Relaxed structures from a DFT study of Si on Ge's site in GeSe2 (I-42d)

They can include metastable forms and reference structures, such as a clean host or a free molecule. Learned potentials proposed many of the starting structures, and made any amorphous part.

A periodic cell (Ge15Se32Si, charge -2), relaxed in r2SCAN+rVV10 with forces of up to 0.14 eV/Å left:
48
Lattice="-11.5864 0 0 0 -11.5864 0 -5.7932 -5.7932 9.6418" pbc="T T T"
Ge -5.829 -5.718 0.616
Se -7.555 -7.749 1.033
Se -3.955 -3.834 1.001
Se -10.152 -10.169 1.077
Se -1.391 -1.435 1.058
Se -4.405 -10.205 1.242
Se -1.427 -7.272 1.222
Se -10.164 -4.391 1.226
Se -7.126 -1.424 1.213
Ge -5.507 -2.798 2.327
Ge -11.577 -8.765 2.378
Ge -6.011 -8.811 2.359
Ge -11.568 -2.855 2.369
Se -7.07 -4.375 3.305
Se -10.02 -13.043 3.494
Se -13.079 -10.201 3.524
Se -4.447 -7.318 3.471
Se -10.169 -7.382 3.684
Se -12.981 -4.242 3.675
Se -4.372 -12.93 3.834
Se -7.208 -10.288 3.809
Ge -8.513 -2.945 4.627
Ge -2.967 -8.727 4.697
Ge -14.434 -14.392 4.89
Ge -8.713 -8.83 4.889
Se -13.103 -7.244 5.853
Se -10.005 -4.319 5.856
Se -7.291 -13.083 6.034
Se -7.246 -7.292 5.977
Se -4.316 -4.322 5.999
Se -4.281 -10.16 6.063
Se -12.971 -13.036 6.159
Se -10.18 -10.174 6.167
Ge -8.629 -5.763 7.144
Ge -14.498 -5.844 7.156
Ge -14.356 -11.49 7.349
Ge -8.814 -11.73 7.364
Se -13.011 -15.999 8.299
Se -10.104 -7.187 8.302
Se -7.149 -15.989 8.436
Se -15.895 -12.998 8.399
Se -7.22 -10.243 8.367
Se -15.948 -7.22 8.463
Se -12.962 -10.128 8.594
Se -10.218 -12.975 8.72
Ge -17.375 -11.626 9.636
Si -17.349 -5.808 9.602
Ge -11.561 -5.799 9.569

A periodic cell (Ge31Se64Si, charge -2), relaxed in r2SCAN+rVV10:
96
Lattice="0 -11.5864 -9.6418 -11.5864 0 -9.6418 11.5864 0 -9.6418" pbc="T T T"
Ge 0.003 -8.761 -26.512
Se -1.479 -10.161 -25.292
Ge 2.861 -8.771 -24.042
Ge -2.855 -8.671 -24.045
Se -1.475 -7.175 -22.861
Se 1.42 -10.153 -22.759
Se -4.304 -10.078 -22.803
Ge -2.894 -11.559 -21.605
Ge -2.979 -5.834 -21.55
Se -1.391 -4.339 -20.56
Se -7.307 -10.235 -20.525
Se 4.363 -10.121 -20.487
Se -1.48 -10.129 -20.352
Se 1.472 -7.192 -20.445
Se -4.386 -7.156 -20.281
Ge 5.85 -11.523 -19.28
Ge 0.012 -5.73 -19.273
Ge 0.001 -11.58 -19.206
Ge -5.791 -5.785 -18.669
Se -7.568 -7.769 -18.271
Se -4.015 -3.803 -18.276
Se -10.162 -10.174 -18.167
Se -1.426 -1.398 -18.168
Se 7.286 -10.047 -18.103
Se -1.421 -7.176 -18.058
Se 4.374 -7.228 -18.054
Se -4.465 -10.249 -17.98
Se 1.443 -10.119 -18.019
Se 1.44 -4.296 -18.04
Ge -6.045 -8.794 -16.914
Ge 0.017 -8.627 -16.854
Ge -5.535 -2.777 -16.915
Ge -0.006 -2.816 -16.873
Ge 5.833 -8.661 -16.846
Ge 5.755 -2.915 -16.845
Se -4.5 -7.218 -15.887
Se -7.081 -4.352 -15.883
Se 4.362 -10.089 -15.659
Se -1.497 -10.038 -15.706
Se 1.474 -1.417 -15.65
Se -10.194 -7.339 -15.587
Se 1.475 -7.221 -15.618
Se 7.261 -7.238 -15.605
Se 4.318 -4.335 -15.612
Se -1.393 -4.235 -15.587
Se -7.222 -10.252 -15.438
Se -4.357 -1.318 -15.438
Ge -3.02 -8.571 -14.607
Ge -8.558 -2.997 -14.604
Ge 2.94 -8.652 -14.409
Ge 2.854 -2.902 -14.403
Ge 8.649 -2.927 -14.408
Ge -2.857 -2.8 -14.398
Se -1.531 -7.192 -13.364
Se -10.051 -4.371 -13.359
Se 1.473 -10.17 -13.318
Se -4.335 -10.064 -13.313
Se -7.266 -7.279 -13.261
Se -4.319 -4.287 -13.254
Se -7.248 -1.508 -13.307
Se 1.477 -4.397 -13.214
Se 4.307 -1.495 -13.166
Se 4.364 -7.26 -13.138
Se 7.223 -4.315 -13.137
Se -1.416 -1.417 -13.117
Ge -2.861 -11.486 -12.112
Ge -8.673 -5.803 -12.073
Ge -2.913 -5.769 -12.071
Ge 2.896 -0.017 -11.967
Ge 2.98 -5.742 -11.908
Se -4.356 -7.219 -10.871
Se 1.39 -7.236 -10.918
Se -7.235 -4.357 -10.862
Se 7.302 -1.337 -10.896
Se -1.349 -10.156 -10.834
Se -1.475 -4.382 -10.795
Se -4.364 -1.454 -10.843
Se -10.238 -1.42 -10.835
Se 1.478 -1.444 -10.716
Se 4.383 -4.417 -10.637
Si 0.001 -11.581 -9.646
Ge -5.791 -5.788 -9.643
Ge -0.01 -5.844 -9.629
Ge -5.846 -0.049 -9.635
Se -7.283 -1.522 -8.453
Se -1.44 -7.276 -8.394
Se 1.424 -4.396 -8.419
Se -4.371 -4.346 -8.413
Se -1.441 -1.451 -8.373
Se 4.47 -1.323 -8.338
Ge -0.015 -2.949 -7.212
Se 1.497 -1.539 -6.061
Se -1.474 -4.356 -5.978
Se -4.36 -1.489 -6.015
Se -1.471 -1.405 -3.68
Ge 2.864 -0.088 -2.465

A periodic cell (Ge15Se32Si), relaxed in HSE06:
48
Lattice="-11.5864 0 0 0 -11.5864 0 -5.7932 -5.7932 9.6418" pbc="T T T"
Se -10.22 -10.185 1.147
Se -1.374 -1.412 1.139
Se -4.371 -10.142 1.204
Se -7.213 -7.245 1.202
Se -1.424 -7.243 1.199
Se -10.162 -4.353 1.203
Se -4.373 -4.351 1.207
Se -7.214 -1.453 1.197
Ge -11.604 -8.713 2.394
Ge -5.793 -8.692 2.412
Ge -11.572 -2.875 2.388
Ge -5.789 -2.892 2.41
Se -10.12 -13.05 3.607
Se -4.334 -13.045 3.599
Se -13.043 -10.119 3.627
Se -7.239 -10.118 3.615
Se -10.144 -7.28 3.58
Se -4.344 -7.259 3.608
Se -13.023 -4.296 3.595
Se -7.233 -4.316 3.62
Ge -8.687 -14.482 4.823
Ge -2.895 -14.474 4.808
Ge -8.699 -8.693 4.805
Ge -2.906 -8.685 4.823
Se -13.062 -13.038 6.031
Se -7.267 -13.042 6.039
Se -10.11 -10.146 6.021
Se -4.318 -10.143 6.031
Se -7.27 -7.253 6.014
Se -10.092 -4.351 6.042
Se -4.32 -4.338 6.013
Se -13.089 -7.237 6.053
Ge -14.482 -11.587 7.24
Ge -8.689 -11.586 7.239
Ge -8.67 -5.804 7.247
Ge -14.502 -5.773 7.253
Se -13.028 -15.94 8.433
Se -15.929 -13.014 8.443
Se -10.137 -13.012 8.44
Se -13.031 -10.151 8.43
Se -7.237 -10.15 8.429
Se -10.138 -7.217 8.436
Se -7.193 -16.002 8.484
Se -15.97 -7.168 8.491
Ge -11.59 -11.583 9.636
Ge -5.797 -11.584 9.634
Ge -11.589 -5.79 9.636
Si -5.796 -5.796 9.634

A periodic cell (Ge15Se32Si, charge -1, net moment 1 μB), relaxed in HSE06:
48
Lattice="-11.5864 0 0 0 -11.5864 0 -5.7932 -5.7932 9.6418" pbc="T T T"
Ge -11.523 -5.762 0.024
Si -0.059 -0.039 0.022
Se -10.252 -10.192 1.133
Se -7.188 -1.452 1.136
Se -4.365 -10.141 1.216
Se -7.223 -7.241 1.221
Se -1.401 -7.248 1.156
Se -4.385 -4.345 1.163
Se -1.401 -1.423 1.156
Se -10.157 -4.353 1.259
Ge -11.609 -8.709 2.383
Ge -5.798 -8.695 2.43
Ge -5.785 -2.884 2.386
Ge -11.586 -2.87 2.585
Se -13.286 -4.475 3.53
Se -4.358 -13.074 3.625
Se -9.861 -12.866 3.56
Se -13.038 -10.1 3.642
Se -7.281 -10.148 3.579
Se -10.152 -7.303 3.6
Se -4.317 -7.246 3.588
Se -7.204 -4.275 3.639
Ge -8.622 -14.364 4.813
Ge -8.697 -8.714 4.811
Ge -2.906 -8.671 4.835
Ge -2.947 -2.993 4.79
Se -13.079 -13.088 5.942
Se -4.324 -10.159 5.998
Se -7.265 -7.244 5.977
Se -10.063 -4.293 5.955
Se -10.094 -10.121 6.085
Se -13.101 -7.246 6.099
Se -4.39 -4.31 6.124
Se -7.194 -13.058 6.169
Ge -14.478 -11.633 7.175
Ge -8.67 -5.766 7.182
Ge -8.652 -11.574 7.269
Ge -14.536 -5.775 7.272
Se -7.184 -16.014 8.449
Se -13.037 -15.947 8.434
Se -15.923 -13.021 8.405
Se -10.135 -12.998 8.441
Se -13.047 -10.198 8.387
Se -10.142 -7.186 8.358
Se -7.237 -10.15 8.501
Se -15.969 -7.168 8.534
Ge -11.608 -11.593 9.63
Ge -11.561 -5.777 9.609

A periodic cell (Ge15Se32Si, charge -2), relaxed in HSE06:
48
Lattice="-11.5864 0 0 0 -11.5864 0 -5.7932 -5.7932 9.6418" pbc="T T T"
Ge -5.877 -5.866 0.014
Ge -11.484 -5.707 0.047
Si -0.095 -0.091 0.032
Se -10.285 -10.198 1.073
Se -1.373 -7.242 1.097
Se -4.412 -4.362 1.101
Se -7.14 -1.451 1.062
Se -1.385 -1.468 1.225
Se -4.372 -10.102 1.295
Se -7.229 -7.271 1.288
Se -10.174 -4.322 1.363
Ge -5.773 -2.884 2.342
Ge -11.615 -8.711 2.354
Ge -5.819 -8.698 2.706
Ge -11.594 -2.866 2.784
Se -9.744 -12.712 3.479
Se -7.564 -10.405 3.476
Se -4.069 -7.018 3.482
Se -13.391 -4.606 3.485
Se -4.332 -13.11 3.604
Se -10.144 -7.36 3.598
Se -7.214 -4.217 3.629
Se -13.042 -10.044 3.659
Ge -8.599 -14.262 4.793
Ge -8.758 -8.878 4.78
Ge -14.451 -8.519 4.814
Ge -2.974 -3.077 4.78
Se -13.084 -13.114 5.849
Se -7.272 -7.33 5.831
Se -4.307 -10.09 5.894
Se -10.034 -4.268 5.871
Se -10.146 -10.116 6.227
Se -13.055 -7.25 6.235
Se -4.398 -4.295 6.216
Se -7.184 -13.06 6.253
Ge -14.477 -11.607 7.07
Ge -8.65 -5.811 7.059
Ge -8.663 -11.58 7.338
Ge -14.521 -5.766 7.339
Se -15.926 -12.946 8.347
Se -13.033 -10.234 8.334
Se -10.155 -7.143 8.281
Se -7.186 -16.091 8.391
Se -13.056 -15.91 8.506
Se -10.124 -13.03 8.501
Se -7.242 -10.125 8.537
Se -15.968 -7.193 8.562
Ge -11.491 -17.289 9.631

A periodic cell (Ge15Se32Si, charge +2), relaxed in HSE06:
48
Lattice="-11.5864 0 0 0 -11.5864 0 -5.7932 -5.7932 9.6418" pbc="T T T"
Ge -5.796 -11.573 0.023
Ge -11.578 -5.787 0.006
Ge -5.8 -5.797 0.032
Se -1.486 -7.282 1.125
Se -10.087 -4.3 1.134
Se -4.369 -10.12 1.208
Se -7.239 -7.246 1.221
Se -4.357 -4.352 1.213
Se -7.222 -1.467 1.179
Se -0.913 -12.428 1.411
Se -10.703 -10.796 1.429
Ge -5.818 -8.701 2.419
Ge -5.763 -2.867 2.395
Ge -11.817 -8.671 2.513
Ge -11.367 -2.921 2.508
Se -10.064 -7.417 3.376
Se -13.108 -4.191 3.379
Se -4.305 -12.963 3.522
Se -7.242 -10.193 3.581
Se -4.405 -7.258 3.66
Se -7.161 -4.3 3.661
Se -10.057 -13.054 3.784
Se -13.132 -10.101 3.798
Ge -2.878 -14.372 4.752
Ge -8.708 -8.797 4.778
Ge -8.586 -14.507 4.916
Ge -3.014 -8.645 4.948
Se -7.319 -7.245 5.891
Se -4.266 -4.325 5.885
Se -13.014 -13.035 6.029
Se -10.153 -10.153 6.043
Se -13.014 -7.245 6.022
Se -10.145 -4.313 6.004
Se -7.225 -13.018 6.124
Se -4.375 -10.195 6.105
Ge -8.767 -5.85 7.118
Ge -14.387 -5.699 7.114
Ge -14.463 -11.616 7.256
Ge -8.708 -11.567 7.275
Se -7.215 -15.938 8.207
Se -15.939 -7.225 8.165
Se -13.03 -10.174 8.444
Se -13.093 -15.926 8.521
Se -15.927 -13.029 8.483
Se -10.137 -13.006 8.464
Se -7.237 -10.137 8.479
Se -10.066 -7.207 8.523
Si -5.794 -5.808 9.058

A periodic cell (Ge15Se32Si, charge +2), relaxed in DD-RSH-CAM:
48
Lattice="-11.5864 0 0 0 -11.5864 0 -5.7932 -5.7932 9.6418" pbc="T T T"
Ge -5.795 -11.573 0.018
Ge -11.578 -5.789 0.002
Ge -5.8 -5.797 0.028
Se -1.476 -7.284 1.125
Se -10.099 -4.3 1.135
Se -4.378 -10.12 1.208
Se -7.23 -7.244 1.222
Se -4.368 -4.353 1.216
Se -7.214 -1.467 1.178
Se -0.909 -12.425 1.411
Se -10.708 -10.796 1.429
Ge -5.818 -8.7 2.424
Ge -5.764 -2.866 2.4
Ge -11.815 -8.674 2.514
Ge -11.37 -2.916 2.508
Se -10.064 -7.419 3.373
Se -13.107 -4.189 3.376
Se -4.306 -12.963 3.524
Se -7.24 -10.194 3.582
Se -4.404 -7.259 3.659
Se -7.161 -4.3 3.661
Se -10.055 -13.055 3.78
Se -13.132 -10.102 3.794
Ge -2.877 -14.372 4.747
Ge -8.707 -8.798 4.773
Ge -8.585 -14.505 4.911
Ge -3.013 -8.647 4.942
Se -7.33 -7.245 5.893
Se -4.257 -4.325 5.884
Se -13.025 -13.035 6.031
Se -10.144 -10.153 6.042
Se -13.023 -7.247 6.023
Se -10.139 -4.312 6.002
Se -7.234 -13.019 6.128
Se -4.367 -10.194 6.105
Ge -8.768 -5.847 7.121
Ge -14.387 -5.7 7.117
Ge -14.463 -11.614 7.262
Ge -8.708 -11.566 7.281
Se -7.214 -15.942 8.209
Se -15.939 -7.22 8.169
Se -13.029 -10.174 8.444
Se -13.092 -15.928 8.519
Se -15.925 -13.031 8.483
Se -10.137 -13.007 8.463
Se -7.237 -10.138 8.481
Se -10.067 -7.207 8.519
Si -5.794 -5.807 9.06

A periodic cell (Ge15Se32Si), relaxed in DD-RSH-CAM:
48
Lattice="-11.5864 0 0 0 -11.5864 0 -5.7932 -5.7932 9.6418" pbc="T T T"
Ge -5.793 -11.585 0.004
Ge -5.794 -5.792 0.003
Ge -0.001 -5.792 0.001
Si -0.002 -0.003 0
Se -1.378 -1.411 1.137
Se -10.22 -10.186 1.151
Se -4.369 -10.141 1.207
Se -7.22 -7.243 1.199
Se -1.431 -7.242 1.196
Se -10.159 -4.353 1.205
Se -4.371 -4.35 1.21
Se -7.221 -1.451 1.194
Ge -11.606 -8.71 2.385
Ge -5.795 -8.689 2.402
Ge -11.572 -2.872 2.379
Ge -5.791 -2.889 2.4
Se -10.119 -13.065 3.61
Se -4.333 -13.06 3.6
Se -13.041 -10.108 3.626
Se -7.238 -10.107 3.612
Se -10.143 -7.296 3.582
Se -4.343 -7.274 3.61
Se -13.021 -4.283 3.593
Se -7.231 -4.304 3.618
Ge -14.479 -14.475 4.817
Ge -8.684 -14.483 4.832
Ge -8.696 -8.695 4.814
Ge -2.903 -8.686 4.832
Se -13.06 -13.037 6.033
Se -7.264 -13.042 6.042
Se -10.117 -10.145 6.018
Se -4.325 -10.141 6.029
Se -7.268 -7.253 6.018
Se -10.099 -4.35 6.04
Se -4.327 -4.337 6.01
Se -13.087 -7.236 6.056
Ge -14.484 -11.583 7.231
Ge -8.69 -11.582 7.229
Ge -14.505 -5.771 7.245
Ge -8.67 -5.8 7.238
Se -13.027 -15.956 8.435
Se -15.927 -13.003 8.441
Se -10.135 -13 8.438
Se -13.03 -10.166 8.433
Se -7.236 -10.165 8.431
Se -10.136 -7.205 8.435
Se -7.191 -16.014 8.483
Se -15.97 -7.156 8.49

A periodic cell (Ge15Se32Si, charge -1, net moment 1 μB), relaxed in DD-RSH-CAM:
48
Lattice="-11.5864 0 0 0 -11.5864 0 -5.7932 -5.7932 9.6418" pbc="T T T"
Ge -11.531 -5.766 0.023
Si -0.052 -0.035 0.022
Se -10.245 -10.192 1.134
Se -7.187 -1.447 1.144
Se -4.374 -10.143 1.217
Se -7.213 -7.241 1.229
Se -1.407 -7.247 1.158
Se -4.386 -4.35 1.17
Se -1.39 -1.424 1.159
Se -10.163 -4.354 1.256
Ge -11.61 -8.713 2.375
Ge -5.796 -8.697 2.44
Ge -5.785 -2.884 2.388
Ge -11.58 -2.869 2.586
Se -13.288 -4.467 3.524
Se -4.353 -13.072 3.618
Se -9.853 -12.863 3.556
Se -7.288 -10.154 3.572
Se -13.042 -10.098 3.636
Se -10.152 -7.307 3.589
Se -4.314 -7.241 3.589
Se -7.211 -4.272 3.634
Ge -8.621 -14.364 4.816
Ge -14.486 -8.663 4.834
Ge -8.706 -8.721 4.804
Ge -2.95 -2.99 4.792
Se -13.08 -13.083 5.939
Se -4.316 -10.149 6.002
Se -7.274 -7.254 5.976
Se -10.058 -4.298 5.957
Se -10.098 -10.127 6.084
Se -13.097 -7.246 6.108
Se -4.386 -4.305 6.13
Se -7.198 -13.059 6.176
Ge -14.478 -11.63 7.175
Ge -8.668 -5.771 7.183
Ge -8.657 -11.576 7.273
Ge -14.536 -5.774 7.274
Se -7.179 -16.02 8.443
Se -13.036 -15.947 8.433
Se -15.93 -13.015 8.398
Se -10.138 -13 8.444
Se -13.044 -10.198 8.387
Se -10.14 -7.188 8.361
Se -7.238 -10.151 8.496
Se -15.97 -7.166 8.533
Ge -11.608 -11.593 9.633
Ge -11.563 -5.779 9.607

A periodic cell (Ge15Se32Si, charge -2), relaxed in DD-RSH-CAM:
48
Lattice="-11.5864 0 0 0 -11.5864 0 -5.7932 -5.7932 9.6418" pbc="T T T"
Ge -5.863 -5.87 0.003
Ge -11.486 -5.698 0.043
Si -0.088 -0.096 0.024
Se -10.297 -10.2 1.077
Se -1.359 -7.247 1.087
Se -4.43 -4.356 1.107
Se -7.131 -1.455 1.053
Se -1.381 -1.456 1.225
Se -4.375 -10.11 1.297
Se -7.225 -7.258 1.284
Se -10.176 -4.327 1.369
Ge -11.611 -8.708 2.359
Ge -5.78 -2.88 2.354
Ge -5.819 -8.694 2.684
Ge -11.597 -2.864 2.787
Se -9.734 -12.708 3.489
Se -7.537 -10.388 3.49
Se -4.088 -7.034 3.495
Se -13.406 -4.607 3.48
Se -4.336 -13.108 3.608
Se -10.151 -7.352 3.607
Se -7.211 -4.227 3.633
Se -13.035 -10.051 3.656
Ge -8.593 -14.265 4.789
Ge -8.758 -8.867 4.779
Ge -14.447 -8.532 4.81
Ge -2.976 -3.075 4.775
Se -7.282 -7.328 5.846
Se -13.086 -13.118 5.853
Se -4.307 -10.09 5.898
Se -10.031 -4.264 5.875
Se -10.141 -10.119 6.214
Se -13.063 -7.246 6.223
Se -4.391 -4.299 6.211
Se -7.192 -13.057 6.254
Ge -14.479 -11.611 7.07
Ge -8.652 -5.802 7.07
Ge -8.668 -11.58 7.34
Ge -14.523 -5.768 7.341
Se -13.033 -10.245 8.336
Se -10.151 -7.139 8.292
Se -7.183 -16.089 8.398
Se -15.923 -12.942 8.355
Se -13.055 -15.906 8.494
Se -10.123 -13.046 8.491
Se -7.244 -10.123 8.528
Se -15.965 -7.201 8.557
Ge -11.5 -17.287 9.624
